Relaxed structures from a DFT study of Ta on Zr's site in ZrO2 (P42/nmc)

They can include metastable forms and reference structures, such as a clean host or a free molecule. Learned potentials proposed many of the starting structures, and made any amorphous part.

A periodic cell (O40TaZr19, charge +1), relaxed in r2SCAN:
60
Lattice="3.6008 7.2017 -5.2272 3.6008 7.2017 5.2272 7.2017 -3.6008 -5.2272" pbc="T T T"
O 9.922 2.756 -8.109
O 8.086 4.475 -7.579
Zr 6.291 4.488 -6.561
Zr 9.889 4.49 -6.522
O 6.29 2.717 -5.482
O 9.923 2.683 -5.482
O 6.289 6.276 -5.522
O 9.919 6.297 -5.473
O 13.48 9.919 -5.494
O 8.07 0.906 -4.977
O 4.427 4.481 -4.985
O 8.136 4.494 -4.979
O 11.764 8.078 -4.967
O 8.091 8.097 -4.922
Zr 8.106 -0.88 -3.933
Zr 4.523 2.693 -3.915
Zr 8.103 2.7 -3.922
Zr 4.502 6.269 -3.944
Zr 8.098 6.279 -3.93
Zr 11.675 6.299 -3.901
Zr 8.102 9.93 -3.941
Zr 11.702 9.899 -3.926
O 6.323 -0.975 -2.86
O 2.706 2.686 -2.922
O 6.309 2.732 -2.869
O 9.899 2.667 -2.867
O 6.301 6.308 -2.91
O 9.885 6.374 -2.859
O 9.884 9.841 -2.881
O 6.302 9.891 -2.912
O 8.088 0.887 -2.365
O 4.506 4.514 -2.37
O 8.121 4.512 -2.364
O 11.723 8.125 -2.351
O 8.101 11.688 -2.37
O 4.527 0.882 -2.322
O 4.594 8.097 -2.25
O 8.013 8.102 -2.249
Zr 2.704 0.899 -1.308
Zr 6.314 0.885 -1.285
Zr 2.717 4.511 -1.335
Zr 6.315 4.487 -1.322
Zr 9.894 4.513 -1.282
Ta 6.303 8.101 -1.309
Zr 9.918 8.111 -1.294
Zr 6.295 11.715 -1.323
O 6.307 6.391 -0.367
O 6.308 9.81 -0.367
O 2.719 2.723 -0.296
O 6.331 2.679 -0.268
O 9.895 6.302 -0.247
O 4.578 4.516 0.244
O 0.914 0.901 0.305
O 8.042 4.52 0.262
O 4.517 8.103 0.295
O 8.099 8.098 0.295
Zr 4.481 6.302 1.312
Zr 8.133 6.301 1.326
O 6.3 6.313 2.306
O 4.48 8.118 2.907

A periodic cell (O40TaZr19, charge -1), relaxed in r2SCAN:
60
Lattice="3.6008 7.2017 -5.2272 3.6008 7.2017 5.2272 7.2017 -3.6008 -5.2272" pbc="T T T"
O 9.817 2.398 -8.389
O 8.121 4.439 -7.623
Zr 6.266 4.497 -6.531
Zr 9.869 4.742 -6.42
O 13.69 9.831 -5.753
O 9.713 2.76 -5.728
O 6.396 2.734 -5.505
O 6.201 6.277 -5.508
O 9.743 6.505 -5.331
O 8.031 0.872 -5.015
O 4.513 4.383 -5.006
O 8.071 4.622 -4.982
O 11.815 8.09 -5.033
O 7.76 8.162 -4.665
Zr 8.133 2.734 -4.05
Zr 4.435 6.25 -4.045
Zr 8.05 10.061 -3.995
Zr 8.089 -0.877 -3.944
Zr 11.638 6.32 -3.861
Zr 11.537 9.858 -3.875
Zr 4.538 2.657 -3.792
Zr 8.038 6.355 -3.791
O 9.945 3.065 -3.164
O 2.659 2.769 -2.881
O 6.303 -0.833 -2.783
O 6.408 2.773 -2.831
O 6.182 6.293 -2.841
O 9.885 6.32 -2.806
O 6.31 9.743 -2.83
O 9.76 9.877 -2.833
O 8.287 1.068 -2.512
O 4.504 4.443 -2.363
O 4.316 7.845 -2.427
O 11.572 8.096 -2.396
O 8.031 11.764 -2.43
O 8.078 4.619 -2.325
O 4.555 1.102 -2.077
O 7.938 7.915 -2.003
Zr 6.542 0.925 -1.398
Zr 9.936 4.426 -1.401
Zr 2.624 4.578 -1.45
Ta 5.995 8.14 -1.408
Zr 6.288 4.538 -1.329
Zr 2.746 0.96 -1.18
Zr 9.798 8.038 -1.18
Zr 6.304 11.392 -1.216
O 6.23 2.652 -0.211
O 2.694 2.841 -0.234
O 9.926 6.168 -0.204
O 6.341 6.474 -0.243
O 6.588 9.607 -0.171
O 8.04 4.419 0.23
O 4.55 4.645 0.197
O 4.417 8.135 0.197
O 0.97 0.93 0.275
O 8.539 8.043 0.607
Zr 8.142 6.186 1.28
Zr 4.612 6.372 1.342
O 6.385 6.328 2.382
O 4.585 8.168 2.858

A periodic cell (O40TaZr19, charge -1, atomic moments summing to 1.5 μB), relaxed in r2SCAN:
60
Lattice="3.6008 7.2017 -5.2272 3.6008 7.2017 5.2272 7.2017 -3.6008 -5.2272" pbc="T T T"
O 9.826 2.429 -8.336
O 8.098 4.438 -7.63
Zr 6.283 4.511 -6.516
Zr 9.833 4.684 -6.459
O 9.72 2.751 -5.7
O 13.688 9.85 -5.706
O 6.378 2.746 -5.502
O 6.247 6.285 -5.482
O 9.803 6.467 -5.41
O 8.032 0.88 -4.98
O 4.525 4.43 -4.988
O 8.086 4.593 -4.974
O 11.792 8.069 -5.036
O 7.825 8.16 -4.714
Zr 8.08 -0.906 -3.951
Zr 8.123 2.718 -4.013
Zr 4.437 6.288 -4.009
Zr 8.034 10.046 -3.969
Zr 11.656 6.309 -3.853
Zr 11.556 9.84 -3.879
Zr 4.505 2.671 -3.824
Zr 8.043 6.35 -3.813
O 9.942 2.979 -3.119
O 2.653 2.762 -2.86
O 6.298 -0.806 -2.783
O 6.386 2.742 -2.848
O 6.188 6.255 -2.843
O 9.889 6.285 -2.84
O 6.289 9.838 -2.812
O 9.773 9.859 -2.84
O 4.266 7.99 -2.493
O 8.234 0.994 -2.419
O 11.593 8.084 -2.383
O 8.072 11.772 -2.406
O 4.497 4.431 -2.347
O 8.07 4.586 -2.336
O 4.529 1.121 -2.116
O 7.999 7.903 -2.079
Zr 6.447 0.975 -1.391
Zr 9.912 4.434 -1.396
Zr 2.638 4.553 -1.41
Ta 6.057 8.081 -1.423
Zr 6.28 4.556 -1.31
Zr 2.728 0.94 -1.21
Zr 9.811 8.055 -1.201
Zr 6.351 11.492 -1.213
O 6.234 2.679 -0.207
O 2.678 2.806 -0.227
O 9.934 6.179 -0.219
O 6.443 6.377 -0.19
O 6.511 9.725 -0.178
O 0.973 0.918 0.229
O 8.114 4.391 0.231
O 4.506 4.632 0.217
O 4.397 8.147 0.188
O 8.492 8.058 0.561
Zr 8.131 6.187 1.262
Zr 4.614 6.387 1.321
O 6.383 6.363 2.397
O 4.565 8.154 2.841

A periodic cell (O40TaZr19, charge -3), relaxed in r2SCAN:
60
Lattice="3.6008 7.2017 -5.2272 3.6008 7.2017 5.2272 7.2017 -3.6008 -5.2272" pbc="T T T"
O 9.957 2.791 -8.136
O 8.077 4.419 -7.557
Zr 9.946 4.5 -6.603
Zr 6.324 4.497 -6.474
O 9.836 6.321 -5.555
O 6.42 2.681 -5.528
O 9.809 2.723 -5.522
O 6.312 6.328 -5.461
O 13.495 9.894 -5.492
O 8.14 0.864 -4.919
O 4.546 4.484 -4.918
O 8.075 4.536 -4.923
O 8.102 8.132 -4.944
O 11.659 8.099 -4.938
Zr 8.101 -0.942 -3.918
Zr 4.401 2.623 -3.918
Zr 8.095 2.701 -3.936
Zr 4.579 6.258 -3.875
Zr 8.103 6.336 -3.924
Zr 11.767 6.257 -3.932
Zr 8.032 9.939 -3.874
Zr 11.709 9.909 -3.893
O 6.297 -0.978 -2.924
O 9.937 2.645 -2.903
O 6.256 2.751 -2.907
O 6.349 6.133 -2.875
O 9.906 6.384 -2.922
O 9.855 9.826 -2.908
O 6.26 10.077 -2.879
O 2.678 2.82 -2.77
O 4.5 0.894 -2.375
O 8.045 0.965 -2.322
O 8.154 4.435 -2.326
O 4.47 4.545 -2.289
O 4.665 8.1 -2.266
O 7.955 8.114 -2.278
O 11.736 8.201 -2.326
O 8.13 11.661 -2.287
Zr 6.306 4.461 -1.354
Zr 9.876 8.106 -1.376
Zr 6.292 11.744 -1.354
Zr 2.695 0.897 -1.328
Zr 6.3 0.921 -1.271
Zr 9.898 4.483 -1.266
Zr 2.681 4.5 -1.237
Ta 6.326 8.101 -0.931
O 6.306 2.712 -0.268
O 9.996 6.283 -0.333
O 2.697 2.667 -0.234
O 6.29 6.223 -0.212
O 6.285 9.98 -0.216
O 4.305 8.108 0.191
O 8.332 8.094 0.184
O 0.906 0.862 0.287
O 4.452 4.513 0.312
O 8.141 4.513 0.279
Zr 4.574 6.367 1.316
Zr 8.019 6.353 1.295
O 6.304 6.181 2.454
O 4.494 8.105 2.851

A periodic cell (O40TaZr19, charge -2, atomic moments summing to 0.8 μB), relaxed in r2SCAN:
60
Lattice="3.6008 7.2017 -5.2272 3.6008 7.2017 5.2272 7.2017 -3.6008 -5.2272" pbc="T T T"
O 9.81 2.343 -8.436
O 8.105 4.419 -7.653
Zr 6.285 4.503 -6.502
Zr 9.856 4.773 -6.428
O 9.619 2.771 -5.803
O 13.756 9.827 -5.803
O 6.397 2.728 -5.503
O 6.215 6.283 -5.487
O 9.72 6.529 -5.324
O 8.015 0.842 -4.997
O 4.529 4.381 -5.006
O 8.056 4.629 -4.992
O 11.819 8.11 -5.043
O 7.737 8.172 -4.625
Zr 8.146 2.707 -4.079
Zr 4.42 6.28 -4.07
Zr 11.661 6.308 -3.897
Zr 8.111 -0.928 -3.84
Zr 4.526 2.649 -3.774
Zr 8.029 6.361 -3.773
Zr 11.505 9.836 -3.846
O 9.957 3.094 -3.218
O 2.642 2.771 -2.856
O 6.247 -0.782 -2.764
O 6.433 2.768 -2.837
O 6.144 6.272 -2.828
O 9.905 6.289 -2.826
O 6.377 9.771 -2.781
O 9.728 9.844 -2.807
O 8.331 1.097 -2.509
O 4.228 7.892 -2.516
O 11.56 8.08 -2.398
O 8.069 11.81 -2.44
O 4.498 4.397 -2.349
O 8.072 4.644 -2.324
O 4.569 1.204 -2.023
O 7.949 7.829 -1.972
Zr 6.567 0.937 -1.41
Zr 9.939 4.432 -1.423
Zr 2.617 4.566 -1.439
Ta 5.988 8.121 -1.436
Zr 6.277 4.559 -1.338
Zr 2.753 0.969 -1.177
Zr 9.798 8.021 -1.166
Zr 6.329 11.387 -1.204
O 6.21 2.672 -0.187
O 2.696 2.841 -0.217
O 9.903 6.147 -0.2
O 6.404 6.419 -0.188
O 6.543 9.623 -0.122
O 0.979 0.935 0.226
O 8.095 4.353 0.203
O 4.493 4.691 0.183
O 4.388 8.105 0.159
O 8.544 8.041 0.637
Zr 4.442 2.891 1.211
Zr 8.147 6.144 1.227
Zr 4.668 6.397 1.368
O 6.441 6.38 2.424
O 4.601 8.158 2.827

A periodic cell (O40TaZr19, atomic moments summing to 0.8 μB), relaxed in r2SCAN:
60
Lattice="3.6008 7.2017 -5.2272 3.6008 7.2017 5.2272 7.2017 -3.6008 -5.2272" pbc="T T T"
O 9.885 2.739 -8.108
O 8.075 4.501 -7.573
Zr 6.288 4.51 -6.545
Zr 9.884 4.495 -6.534
O 6.29 2.727 -5.492
O 9.92 2.69 -5.495
O 6.291 6.298 -5.5
O 9.906 6.312 -5.489
O 13.478 9.932 -5.491
O 8.079 0.915 -4.96
O 4.451 4.513 -4.958
O 8.125 4.499 -4.96
O 11.748 8.088 -4.957
O 8.085 8.102 -4.933
Zr 8.088 -0.873 -3.926
Zr 4.483 2.708 -3.929
Zr 8.081 2.707 -3.898
Zr 4.494 6.31 -3.907
Zr 8.078 6.285 -3.923
Zr 11.665 6.301 -3.908
Zr 8.069 9.906 -3.907
Zr 11.683 9.907 -3.927
O 6.306 -0.942 -2.872
O 2.685 2.692 -2.896
O 6.279 2.737 -2.878
O 9.892 2.683 -2.881
O 6.304 6.258 -2.884
O 9.865 6.356 -2.871
O 9.885 9.877 -2.88
O 6.266 9.969 -2.888
O 4.499 0.894 -2.328
O 8.069 0.923 -2.342
O 4.473 4.52 -2.342
O 8.104 4.497 -2.345
O 4.526 8.048 -2.302
O 11.697 8.117 -2.346
O 8.044 8.174 -2.301
O 8.1 11.704 -2.343
Zr 2.683 0.906 -1.307
Zr 6.289 0.901 -1.293
Zr 2.677 4.507 -1.32
Zr 6.277 4.497 -1.3
Zr 9.88 4.512 -1.293
Ta 6.282 8.108 -1.294
Zr 9.881 8.123 -1.304
Zr 6.293 11.719 -1.301
O 2.711 2.718 -0.275
O 6.33 2.682 -0.263
O 6.265 6.345 -0.302
O 9.897 6.302 -0.264
O 6.351 9.871 -0.306
O 0.916 0.913 0.292
O 4.553 4.503 0.271
O 8.055 4.525 0.269
O 4.47 8.119 0.281
O 8.149 8.098 0.287
Zr 4.485 6.306 1.299
Zr 8.105 6.311 1.317
O 6.287 6.326 2.333
O 4.472 8.124 2.896

A periodic cell (O40TaZr19, charge -3), relaxed in r2SCAN:
60
Lattice="3.6008 7.2017 -5.2272 3.6008 7.2017 5.2272 7.2017 -3.6008 -5.2272" pbc="T T T"
O 9.799 2.334 -8.486
O 8.146 4.384 -7.666
Zr 6.289 4.491 -6.57
Zr 9.876 4.776 -6.407
O 9.534 2.792 -5.869
O 13.873 9.778 -5.881
O 6.399 2.738 -5.481
O 6.228 6.248 -5.456
O 9.75 6.539 -5.321
O 11.824 8.127 -5.071
O 8.012 0.869 -5.01
O 4.533 4.336 -5.028
O 8.079 4.65 -5.005
O 7.739 8.195 -4.599
Zr 8.185 2.743 -4.086
Zr 4.414 6.212 -4.075
Zr 8.094 -0.895 -3.963
Zr 11.657 6.312 -3.866
Zr 4.586 2.607 -3.772
Zr 8.014 6.381 -3.769
Zr 11.414 9.875 -3.822
O 9.998 3.105 -3.261
O 2.684 2.813 -2.908
O 6.273 -0.826 -2.767
O 6.471 2.739 -2.816
O 6.148 6.332 -2.792
O 9.886 6.274 -2.829
O 6.358 9.727 -2.804
O 9.66 9.689 -2.727
O 8.351 1.046 -2.54
O 4.276 7.865 -2.469
O 8.035 11.798 -2.463
O 4.555 4.435 -2.393
O 8.055 4.626 -2.353
O 11.557 8.05 -2.413
O 4.601 1.274 -1.971
O 7.923 7.796 -1.923
Zr 9.94 4.389 -1.452
Zr 2.657 4.585 -1.484
Zr 6.597 0.93 -1.431
Ta 5.97 8.117 -1.435
Zr 6.299 4.536 -1.249
Zr 9.792 8.037 -1.156
Zr 6.33 11.341 -1.2
Zr 2.783 0.936 -1.145
O 6.2 2.642 -0.176
O 2.651 2.845 -0.23
O 9.98 6.141 -0.213
O 6.403 6.465 -0.179
O 6.594 9.56 -0.152
O 8.312 4.27 0.103
O 4.299 4.751 0.075
O 4.429 8.066 0.152
O 1.005 0.904 0.27
O 8.564 7.986 0.674
Zr 4.483 2.986 1.18
Zr 8.114 6.018 1.207
Zr 4.792 6.323 1.404
O 6.529 6.519 2.527
O 4.633 8.196 2.834

A periodic cell (O40TaZr19, charge +1), relaxed in HSE06:
60
Lattice="3.6008 7.2017 -5.2272 3.6008 7.2017 5.2272 7.2017 -3.6008 -5.2272" pbc="T T T"
O 9.925 2.759 -8.12
O 8.087 4.475 -7.563
Zr 6.291 4.491 -6.562
Zr 9.891 4.49 -6.522
O 6.29 2.716 -5.498
O 9.923 2.682 -5.495
O 6.288 6.276 -5.534
O 9.917 6.297 -5.485
O 13.48 9.919 -5.509
O 8.068 0.906 -4.964
O 4.426 4.481 -4.973
O 8.14 4.492 -4.964
O 11.766 8.078 -4.951
O 8.088 8.097 -4.911
Zr 8.107 -0.882 -3.931
Zr 4.521 2.695 -3.914
Zr 8.103 2.7 -3.918
Zr 4.504 6.271 -3.943
Zr 8.097 6.278 -3.931
Zr 11.674 6.297 -3.897
Zr 8.101 9.93 -3.942
Zr 11.707 9.9 -3.922
O 6.322 -0.977 -2.872
O 2.707 2.685 -2.935
O 6.307 2.734 -2.882
O 9.9 2.663 -2.883
O 6.303 6.307 -2.924
O 9.881 6.378 -2.872
O 9.883 9.841 -2.894
O 6.303 9.894 -2.924
O 4.507 4.512 -2.358
O 8.102 11.688 -2.36
O 4.528 0.881 -2.308
O 8.089 0.885 -2.349
O 8.121 4.512 -2.349
O 11.722 8.125 -2.337
O 4.602 8.098 -2.237
O 8.001 8.103 -2.237
Zr 2.699 0.898 -1.311
Zr 6.317 0.885 -1.284
Zr 2.716 4.51 -1.339
Zr 6.316 4.489 -1.325
Zr 9.895 4.513 -1.286
Ta 6.299 8.098 -1.309
Zr 9.916 8.108 -1.296
Zr 6.295 11.715 -1.324
O 6.306 6.4 -0.38
O 6.306 9.799 -0.381
O 2.72 2.723 -0.309
O 6.332 2.681 -0.281
O 9.894 6.302 -0.257
O 0.916 0.902 0.318
O 4.581 4.519 0.254
O 8.043 4.52 0.275
O 4.513 8.102 0.307
O 8.101 8.099 0.308
Zr 4.486 6.306 1.315
Zr 8.13 6.301 1.327
O 6.301 6.314 2.293
O 4.478 8.119 2.919

A periodic cell (O40TaZr19, charge -1), relaxed in HSE06:
60
Lattice="3.6008 7.2017 -5.2272 3.6008 7.2017 5.2272 7.2017 -3.6008 -5.2272" pbc="T T T"
O 9.819 2.393 -8.39
O 8.123 4.448 -7.61
Zr 6.271 4.498 -6.529
Zr 9.878 4.738 -6.419
O 13.681 9.837 -5.751
O 9.711 2.756 -5.733
O 6.4 2.733 -5.521
O 6.2 6.28 -5.52
O 9.74 6.499 -5.351
O 8.03 0.869 -5.001
O 4.517 4.392 -4.992
O 8.075 4.617 -4.968
O 11.802 8.085 -5.026
O 7.768 8.16 -4.668
Zr 8.129 2.73 -4.05
Zr 4.44 6.254 -4.044
Zr 8.062 10.053 -3.996
Zr 8.086 -0.872 -3.941
Zr 11.633 6.323 -3.859
Zr 11.549 9.863 -3.876
Zr 4.533 2.665 -3.793
Zr 8.039 6.351 -3.791
O 9.943 3.058 -3.166
O 2.651 2.774 -2.894
O 6.189 6.281 -2.856
O 9.773 9.881 -2.853
O 6.307 -0.841 -2.79
O 6.403 2.77 -2.848
O 9.884 6.317 -2.82
O 6.311 9.758 -2.841
O 8.267 1.067 -2.493
O 4.32 7.83 -2.415
O 11.573 8.096 -2.388
O 8.036 11.75 -2.413
O 4.502 4.435 -2.346
O 8.076 4.62 -2.31
O 4.549 1.106 -2.078
O 7.944 7.928 -2.008
Zr 2.621 4.574 -1.45
Zr 6.526 0.926 -1.397
Zr 9.934 4.422 -1.405
Ta 5.996 8.16 -1.408
Zr 6.285 4.545 -1.328
Zr 2.744 0.961 -1.176
Zr 9.796 8.039 -1.177
Zr 6.294 11.388 -1.216
O 6.327 6.472 -0.254
O 6.242 2.651 -0.226
O 2.7 2.838 -0.241
O 9.92 6.168 -0.212
O 6.611 9.619 -0.178
O 8.029 4.427 0.247
O 4.559 4.638 0.219
O 4.421 8.139 0.208
O 0.973 0.935 0.287
O 8.539 8.045 0.609
Zr 8.14 6.191 1.278
Zr 4.611 6.366 1.345
O 6.384 6.328 2.368
O 4.582 8.162 2.864

A periodic cell (O40TaZr19, charge -2, net moment 1 μB), relaxed in HSE06:
60
Lattice="3.6008 7.2017 -5.2272 3.6008 7.2017 5.2272 7.2017 -3.6008 -5.2272" pbc="T T T"
O 9.817 2.33 -8.437
O 8.117 4.426 -7.638
Zr 6.29 4.504 -6.5
Zr 9.867 4.762 -6.434
O 9.627 2.761 -5.795
O 13.749 9.841 -5.793
O 6.414 2.718 -5.529
O 6.207 6.291 -5.504
O 9.718 6.517 -5.348
O 8.013 0.822 -4.973
O 4.546 4.388 -4.987
O 8.051 4.621 -4.971
O 11.801 8.105 -5.039
O 7.749 8.167 -4.63
Zr 8.14 2.695 -4.078
Zr 4.429 6.293 -4.071
Zr 11.671 6.308 -3.912
Zr 8.109 -0.935 -3.804
Zr 4.512 2.661 -3.766
Zr 8.039 6.353 -3.771
Zr 11.522 9.845 -3.848
O 9.956 3.072 -3.211
O 2.63 2.775 -2.853
O 6.419 2.768 -2.861
O 6.251 -0.78 -2.779
O 6.151 6.25 -2.845
O 9.917 6.276 -2.846
O 6.375 9.818 -2.8
O 9.744 9.864 -2.836
O 8.307 1.105 -2.484
O 4.224 7.883 -2.524
O 11.554 8.088 -2.383
O 8.073 11.8 -2.414
O 4.494 4.388 -2.322
O 8.077 4.64 -2.31
O 4.559 1.193 -2.033
O 7.956 7.84 -1.993
Zr 6.549 0.937 -1.408
Zr 9.943 4.433 -1.436
Zr 2.609 4.559 -1.442
Ta 6 8.147 -1.435
Zr 6.279 4.558 -1.334
Zr 2.752 0.977 -1.168
Zr 9.803 8.014 -1.156
Zr 6.324 11.409 -1.205
O 6.22 2.664 -0.208
O 2.725 2.844 -0.226
O 9.873 6.147 -0.217
O 6.397 6.402 -0.204
O 6.524 9.671 -0.111
O 0.989 0.956 0.237
O 8.075 4.36 0.226
O 4.521 4.677 0.211
O 4.39 8.105 0.172
O 8.506 8.053 0.617
Zr 4.459 2.884 1.207
Zr 8.133 6.153 1.219
Zr 4.664 6.385 1.373
O 6.432 6.362 2.403
O 4.604 8.141 2.835

A periodic cell (O40TaZr19, net moment 1 μB), relaxed in HSE06:
60
Lattice="3.6008 7.2017 -5.2272 3.6008 7.2017 5.2272 7.2017 -3.6008 -5.2272" pbc="T T T"
O 9.904 2.722 -8.13
O 8.092 4.484 -7.558
Zr 6.3 4.501 -6.543
Zr 9.905 4.501 -6.528
O 6.313 2.72 -5.512
O 9.913 2.685 -5.515
O 6.317 6.293 -5.516
O 9.893 6.323 -5.513
O 13.495 9.915 -5.512
O 8.083 0.906 -4.948
O 4.481 4.506 -4.947
O 8.137 4.501 -4.946
O 8.077 8.112 -4.932
O 11.773 8.075 -4.945
Zr 8.099 -0.887 -3.941
Zr 4.489 2.691 -3.938
Zr 8.1 2.705 -3.913
Zr 4.505 6.301 -3.913
Zr 8.087 6.294 -3.935
Zr 11.672 6.297 -3.903
Zr 8.091 9.905 -3.902
Zr 11.698 9.897 -3.924
O 6.315 -0.959 -2.895
O 2.691 2.675 -2.916
O 6.298 2.721 -2.898
O 9.907 2.678 -2.906
O 6.313 6.247 -2.893
O 9.877 6.365 -2.896
O 9.898 9.87 -2.9
O 6.279 9.957 -2.9
O 4.513 0.898 -2.324
O 8.084 0.903 -2.333
O 4.491 4.486 -2.331
O 8.118 4.493 -2.334
O 4.54 8.038 -2.306
O 11.708 8.117 -2.332
O 8.05 8.162 -2.3
O 8.113 11.707 -2.335
Zr 2.693 0.904 -1.313
Zr 6.303 0.911 -1.307
Zr 2.695 4.508 -1.324
Zr 6.302 4.503 -1.312
Zr 9.895 4.486 -1.304
Ta 6.293 8.099 -1.321
Zr 9.887 8.107 -1.298
Zr 6.299 11.694 -1.314
O 2.701 2.714 -0.292
O 6.337 2.682 -0.281
O 6.246 6.348 -0.314
O 9.938 6.278 -0.291
O 6.4 9.85 -0.324
O 0.938 0.894 0.292
O 4.546 4.498 0.281
O 8.062 4.519 0.28
O 4.445 8.129 0.276
O 8.195 8.073 0.292
Zr 4.51 6.311 1.289
Zr 8.116 6.297 1.315
O 6.306 6.322 2.316
O 4.481 8.11 2.894

A periodic cell (O40TaZr19, charge -3), relaxed in HSE06:
60
Lattice="3.6008 7.2017 -5.2272 3.6008 7.2017 5.2272 7.2017 -3.6008 -5.2272" pbc="T T T"
O 9.937 2.932 -8.22
O 8.048 4.5 -7.544
Zr 10.079 4.538 -6.698
Zr 6.314 4.423 -6.422
O 9.664 6.299 -5.704
O 10 2.787 -5.58
O 6.418 6.307 -5.517
O 13.385 9.834 -5.511
O 6.366 2.581 -5.444
O 7.979 4.429 -4.872
O 4.552 4.472 -4.921
O 8.155 8.18 -4.941
O 8.32 0.914 -4.79
O 11.392 8.137 -4.797
Zr 4.29 2.428 -4.181
Zr 8.129 -1.042 -3.993
Zr 8.124 6.298 -4.045
Zr 11.698 9.954 -3.894
Zr 7.951 2.668 -3.811
Zr 4.588 6.205 -3.836
Zr 11.821 6.334 -3.829
Zr 8.047 9.943 -3.815
O 6.325 -1.067 -3.087
O 6.396 6.063 -2.956
O 9.881 6.418 -3.01
O 9.931 2.666 -2.899
O 6.262 10.122 -2.885
O 6.171 2.74 -2.792
O 9.882 9.852 -2.83
O 2.73 2.808 -2.716
O 4.463 0.783 -2.37
O 4.716 8.157 -2.361
O 8.156 4.402 -2.289
O 7.971 8.115 -2.345
O 11.78 8.241 -2.268
O 8.135 11.586 -2.25
O 8.008 1.033 -2.206
O 4.443 4.777 -2.173
Zr 2.658 0.866 -1.353
Zr 6.288 4.553 -1.381
Zr 9.853 8.06 -1.418
Zr 6.32 11.736 -1.408
Zr 9.915 4.434 -1.261
Zr 6.247 1.047 -1.192
Zr 2.686 4.466 -1.138
Ta 6.559 8.22 -0.848
O 10.42 6.254 -0.545
O 2.699 2.6 -0.208
O 6.297 2.86 -0.194
O 6.255 6.301 -0.197
O 6.013 10.107 -0.205
O 8.469 7.701 0.139
O 0.948 0.726 0.22
O 4.408 8.214 0.196
O 8.239 4.591 0.278
O 4.382 4.517 0.386
Zr 4.441 6.422 1.21
Zr 7.923 6.267 1.464
O 6.14 6.209 2.444
O 4.488 8.13 2.802

A periodic cell (O40TaZr19, charge -1, net moment 2 μB), relaxed in HSE06:
60
Lattice="3.6008 7.2017 -5.2272 3.6008 7.2017 5.2272 7.2017 -3.6008 -5.2272" pbc="T T T"
O 9.888 2.642 -8.133
O 8.112 4.494 -7.546
Zr 6.309 4.522 -6.524
Zr 9.922 4.523 -6.535
O 6.334 2.712 -5.531
O 9.876 2.713 -5.528
O 6.293 6.323 -5.474
O 9.913 6.327 -5.537
O 13.522 9.908 -5.516
O 8.092 8.11 -4.972
O 8.113 0.896 -4.927
O 4.524 4.512 -4.912
O 8.086 4.526 -4.923
O 11.692 8.12 -4.936
Zr 8.102 -0.904 -3.9
Zr 4.449 2.715 -3.91
Zr 8.084 2.71 -3.923
Zr 4.492 6.34 -3.91
Zr 8.062 6.333 -3.899
Zr 11.686 6.307 -3.938
Zr 8.08 9.892 -3.913
Zr 11.688 9.915 -3.913
O 6.288 -0.853 -2.92
O 6.286 2.646 -2.922
O 2.667 2.707 -2.854
O 9.892 2.741 -2.913
O 9.883 6.251 -2.924
O 9.887 9.937 -2.905
O 6.277 6.256 -2.849
O 6.294 9.943 -2.848
O 4.468 0.917 -2.351
O 4.452 8.093 -2.412
O 8.114 8.094 -2.407
O 8.11 0.914 -2.312
O 4.484 4.453 -2.299
O 8.067 4.478 -2.306
O 11.665 8.09 -2.323
O 8.098 11.739 -2.295
Zr 2.685 0.91 -1.303
Zr 6.287 0.933 -1.34
Zr 2.665 4.506 -1.295
Zr 9.881 4.496 -1.327
Zr 6.272 4.55 -1.27
Ta 6.285 8.119 -1.306
Zr 9.852 8.111 -1.312
Zr 6.303 11.68 -1.275
O 2.703 2.699 -0.251
O 6.283 2.718 -0.287
O 9.889 6.304 -0.313
O 6.305 6.292 -0.197
O 6.311 9.935 -0.192
O 0.897 0.915 0.255
O 4.474 4.515 0.312
O 8.12 4.504 0.297
O 4.454 8.11 0.251
O 8.142 8.119 0.25
Zr 4.507 6.321 1.317
Zr 8.074 6.33 1.28
O 6.303 6.301 2.37
O 4.501 8.088 2.881

A periodic cell (O40TaZr19, charge -3), relaxed in HSE06:
60
Lattice="3.6008 7.2017 -5.2272 3.6008 7.2017 5.2272 7.2017 -3.6008 -5.2272" pbc="T T T"
O 9.803 2.336 -8.485
O 8.141 4.4 -7.658
Zr 6.29 4.488 -6.567
Zr 9.888 4.766 -6.405
O 9.534 2.788 -5.87
O 13.867 9.783 -5.88
O 6.403 2.74 -5.498
O 6.223 6.243 -5.472
O 9.755 6.528 -5.341
O 11.808 8.117 -5.063
O 8.009 0.869 -4.991
O 4.532 4.343 -5.018
O 8.086 4.647 -4.991
O 7.751 8.189 -4.605
Zr 8.181 2.743 -4.085
Zr 4.42 6.213 -4.072
Zr 8.094 -0.889 -3.967
Zr 11.65 6.316 -3.858
Zr 4.583 2.613 -3.775
Zr 8.014 6.379 -3.768
Zr 11.424 9.888 -3.823
O 9.992 3.091 -3.259
O 2.678 2.821 -2.927
O 6.283 -0.84 -2.774
O 6.465 2.726 -2.834
O 6.158 6.334 -2.81
O 9.884 6.272 -2.841
O 6.358 9.746 -2.818
O 9.675 9.688 -2.744
O 8.328 1.044 -2.517
O 8.044 11.78 -2.455
O 4.558 4.433 -2.379
O 4.283 7.846 -2.446
O 11.562 8.051 -2.399
O 8.049 4.625 -2.337
O 4.593 1.271 -1.974
O 7.931 7.809 -1.927
Zr 9.934 4.389 -1.451
Zr 2.661 4.579 -1.485
Zr 6.578 0.923 -1.433
Ta 5.975 8.136 -1.436
Zr 6.296 4.54 -1.243
Zr 9.796 8.04 -1.155
Zr 6.318 11.343 -1.201
Zr 2.776 0.931 -1.14
O 6.215 2.645 -0.187
O 2.654 2.837 -0.245
O 9.978 6.146 -0.227
O 6.383 6.463 -0.188
O 6.616 9.573 -0.169
O 8.322 4.281 0.115
O 4.289 4.739 0.086
O 4.439 8.08 0.167
O 1.011 0.908 0.292
O 8.558 7.988 0.672
Zr 4.498 2.981 1.178
Zr 8.104 6.024 1.208
Zr 4.789 6.31 1.401
O 6.52 6.528 2.514
O 4.626 8.198 2.849
